Relaxed structures: ZrNbMo

The amount of W in ZrNbMo was varied, by putting it in place of one Mo atom in cells of 36, 24 and 12 atoms. In each cell the atoms and the lattice relaxed.

ZrNbMo (Imma), relaxed in PBEsol (our DFT code):
{"group": "Imma", "cell": {"a": 5.321, "b": 5.513, "c": 7.626}, "sites": [["Mo", "4d", 0.25, 0.25, 0.75], ["Nb", "4a", 0, 0, 0], ["Zr", "4e", 0, 0.25, 0.3765]]}

ZrNbMo (Imma), relaxed in AM05 (VASP):
{"group": "Imma", "cell": {"a": 5.312, "b": 5.528, "c": 7.638}, "sites": [["Mo", "4d", 0.25, 0.25, 0.75], ["Nb", "4a", 0, 0, 0], ["Zr", "4e", 0, 0.25, 0.3766]]}

ZrNbMo (Imma), relaxed in TM (VASP):
{"group": "Imma", "cell": {"a": 5.356, "b": 5.546, "c": 7.669}, "sites": [["Mo", "4d", 0.25, 0.25, 0.75], ["Nb", "4a", 0, 0, 0], ["Zr", "4e", 0, 0.25, 0.3764]]}

ZrNbMo (Imma), relaxed in HSE06 (our DFT code):
{"group": "Imma", "cell": {"a": 5.317, "b": 5.596, "c": 7.643}, "sites": [["Mo", "4d", 0.25, 0.25, 0.75], ["Nb", "4a", 0, 0, 0], ["Zr", "4e", 0, 0.25, 0.3766]]}

W substituting for Mo in ZrNbMo (Imma), 8.33% W, relaxed in r2SCAN (our DFT code):
{"group": "C2/m", "cell": {"a": 9.396, "b": 16.723, "c": 9.368, "beta": 110.24}, "sites": [["Mo", "2d", 0, 0.5, 0.5], ["Mo", "4g", 0, 0.3327, 0], ["Mo", "4h", 0, 0.1665, 0.5], ["Mo", "4i", 0.2497, 0.5, 0.7502], ["Mo", "8j", 0.25, 0.3332, 0.2501], ["Nb", "4e", 0.25, 0.25, 0], ["Nb", "4f", 0.25, 0.25, 0.5], ["Nb", "8j", 0.2488, 0.4166, 0.9999], ["Nb", "8j", 0.25, 0.0833, 0.5], ["W", "2a", 0, 0, 0], ["Zr", "4i", 0.0618, 0, 0.6891], ["Zr", "4i", 0.0622, 0.5, 0.1887], ["Zr", "8j", 0.0616, 0.3332, 0.688], ["Zr", "8j", 0.0617, 0.1659, 0.1876]]}

W substituting for Mo in ZrNbMo (Imma), 8.33% W, relaxed in PBEsol (our DFT code):
{"group": "C2/m", "cell": {"a": 9.323, "b": 16.52, "c": 9.299, "beta": 110.22}, "sites": [["Mo", "2c", 0, 0, 0.5], ["Mo", "4g", 0, 0.1673, 0], ["Mo", "4h", 0, 0.3335, 0.5], ["Mo", "4i", 0.2496, 0, 0.75], ["Mo", "8j", 0.25, 0.3332, 0.7499], ["Nb", "4e", 0.25, 0.25, 0], ["Nb", "4f", 0.25, 0.25, 0.5], ["Nb", "8j", 0.2488, 0.0835, 0.9999], ["Nb", "8j", 0.2499, 0.4167, 0.5], ["W", "2b", 0, 0.5, 0], ["Zr", "4i", 0.0619, 0.5, 0.689], ["Zr", "4i", 0.0622, 0, 0.1886], ["Zr", "8j", 0.0617, 0.1668, 0.688], ["Zr", "8j", 0.0617, 0.334, 0.1876]]}

W substituting for Mo in ZrNbMo (Imma), 8.33% W, relaxed in HSE06 (our DFT code):
{"group": "C2/m", "cell": {"a": 9.346, "b": 16.749, "c": 9.306, "beta": 110.39}, "sites": [["Mo", "2d", 0, 0.5, 0.5], ["Mo", "4g", 0, 0.3325, 0], ["Mo", "4h", 0, 0.1664, 0.5], ["Mo", "4i", 0.2491, 0.5, 0.75], ["Mo", "8j", 0.2499, 0.1668, 0.7498], ["Nb", "4e", 0.25, 0.25, 0], ["Nb", "4f", 0.25, 0.25, 0.5], ["Nb", "8j", 0.2481, 0.4166, 0.9997], ["Nb", "8j", 0.2499, 0.4166, 0.5001], ["W", "2a", 0, 0, 0], ["Zr", "4i", 0.0618, 0, 0.6893], ["Zr", "4i", 0.0623, 0.5, 0.1889], ["Zr", "8j", 0.0614, 0.3331, 0.6881], ["Zr", "8j", 0.0616, 0.1658, 0.1877]]}

W substituting for Mo in ZrNbMo (Imma), 12.5% W, relaxed in r2SCAN (our DFT code):
{"group": "C2/m", "cell": {"a": 10.739, "b": 11.141, "c": 9.366, "beta": 124.74}, "sites": [["Mo", "2c", 0, 0, 0.5], ["Mo", "4e", 0.25, 0.25, 0], ["Mo", "4g", 0, 0.251, 0], ["Mo", "4i", 0.2496, 0, 0.4994], ["Nb", "8j", 0.2488, 0.1252, 0.2491], ["Nb", "8j", 0.25, 0.3752, 0.2501], ["W", "2d", 0, 0.5, 0.5], ["Zr", "4i", 0.062, 0.5, 0.8726], ["Zr", "4i", 0.0622, 0, 0.8736], ["Zr", "8j", 0.0614, 0.2511, 0.3741]]}

W substituting for Mo in ZrNbMo (Imma), 12.5% W, relaxed in PBEsol (our DFT code):
{"group": "C2/m", "cell": {"a": 10.659, "b": 11.011, "c": 9.296, "beta": 124.78}, "sites": [["Mo", "2c", 0, 0, 0.5], ["Mo", "4e", 0.25, 0.25, 0], ["Mo", "4g", 0, 0.2509, 0], ["Mo", "4i", 0.2495, 0, 0.4995], ["Nb", "8j", 0.2488, 0.1253, 0.2491], ["Nb", "8j", 0.25, 0.3752, 0.25], ["W", "2d", 0, 0.5, 0.5], ["Zr", "4i", 0.062, 0.5, 0.8728], ["Zr", "4i", 0.0622, 0, 0.8737], ["Zr", "8j", 0.0615, 0.2509, 0.3742]]}

W substituting for Mo in ZrNbMo (Imma), 12.5% W, relaxed in HSE06 (our DFT code):
{"group": "C2/m", "cell": {"a": 10.657, "b": 11.153, "c": 9.303, "beta": 124.58}, "sites": [["Mo", "2c", 0, 0, 0.5], ["Mo", "4e", 0.25, 0.25, 0], ["Mo", "4g", 0, 0.2512, 0], ["Mo", "4i", 0.2491, 0, 0.499], ["Nb", "8j", 0.2482, 0.1253, 0.2487], ["Nb", "8j", 0.25, 0.1248, 0.7498], ["W", "2d", 0, 0.5, 0.5], ["Zr", "4i", 0.062, 0.5, 0.8724], ["Zr", "4i", 0.0623, 0, 0.8735], ["Zr", "8j", 0.0612, 0.2514, 0.3739]]}

W substituting for Mo in ZrNbMo (Imma), 25% W, relaxed in r2SCAN (our DFT code):
12
Lattice="-5.3686 0 -0.0221 0 -5.5765 0 0.0316 0 7.6969" pbc="T T T"
Zr -2.693 -4.182 0.945
W -4.019 -1.394 1.908
Mo -1.334 -1.394 1.919
Zr -5.344 -4.182 2.87
Nb -2.66 -2.789 3.843
Nb -2.66 0 3.843
Zr -5.338 -1.394 4.768
Mo -4.003 -4.182 5.756
Mo -1.318 -4.182 5.767
Zr -2.667 -1.394 6.744
Nb 0.023 -2.789 7.691
Nb 0.023 0 7.691

W substituting for Mo in ZrNbMo (Imma), 25% W, relaxed in PBEsol (our DFT code):
12
Lattice="-5.3289 0 -0.0199 0 -5.5124 0 0.0284 0 7.6361" pbc="T T T"
Zr -2.672 -4.134 0.938
W -3.99 -1.378 1.894
Mo -1.325 -1.378 1.904
Zr -5.307 -4.134 2.85
Nb -2.642 -5.512 3.815
Nb -2.642 -2.757 3.815
Zr -5.302 -1.378 4.733
Mo -3.975 -4.134 5.712
Mo -1.311 -4.134 5.722
Zr -2.649 -1.378 6.691
Nb 0.02 -5.512 7.629
Nb 0.02 -2.757 7.629

W substituting for Mo in ZrNbMo (Imma), 25% W, relaxed in AM05 (VASP):
12
Lattice="-5.3169 0 -0.0165 0 -5.5293 0 0.0235 0 7.6424" pbc="T T T"
Zr -2.666 -4.147 0.94
W -3.982 -1.382 1.898
Mo -1.323 -1.382 1.906
Zr -5.297 -4.147 2.857
Nb -2.64 -2.765 3.817
Nb -2.64 0 3.817
Zr -5.293 -1.382 4.739
Mo -3.97 -4.147 5.719
Mo -1.312 -4.147 5.728
Zr -2.647 -1.382 6.7
Nb 0.017 -2.765 7.638
Nb 0.017 0 7.638

W substituting for Mo in ZrNbMo (Imma), 25% W, relaxed in TM (VASP):
12
Lattice="-5.3645 0 -0.0217 0 -5.5413 0 0.0311 0 7.6778" pbc="T T T"
Zr -2.691 -4.156 0.944
W -4.016 -1.385 1.903
Mo -1.333 -1.385 1.914
Zr -5.34 -4.156 2.863
Nb -2.658 -2.771 3.834
Nb -2.658 0 3.834
Zr -5.335 -1.385 4.757
Mo -4 -4.156 5.742
Mo -1.318 -4.156 5.753
Zr -2.666 -1.385 6.727
Nb 0.023 -2.771 7.672
Nb 0.023 0 7.672

W substituting for Mo in ZrNbMo (Imma), 25% W, relaxed in HSE06 (our DFT code):
12
Lattice="-5.3339 0 -0.0274 0 -5.583 0 0.0392 0 7.6534" pbc="T T T"
Zr -2.676 -4.187 0.935
W -3.991 -1.396 1.893
Mo -1.324 -1.396 1.907
Zr -5.305 -4.187 2.85
Nb -2.635 -5.582 3.821
Nb -2.635 -2.792 3.821
Zr -5.297 -1.396 4.735
Mo -3.971 -4.187 5.72
Mo -1.304 -4.187 5.733
Zr -2.645 -1.396 6.704
Nb 0.027 -5.582 7.645
Nb 0.027 -2.792 7.645
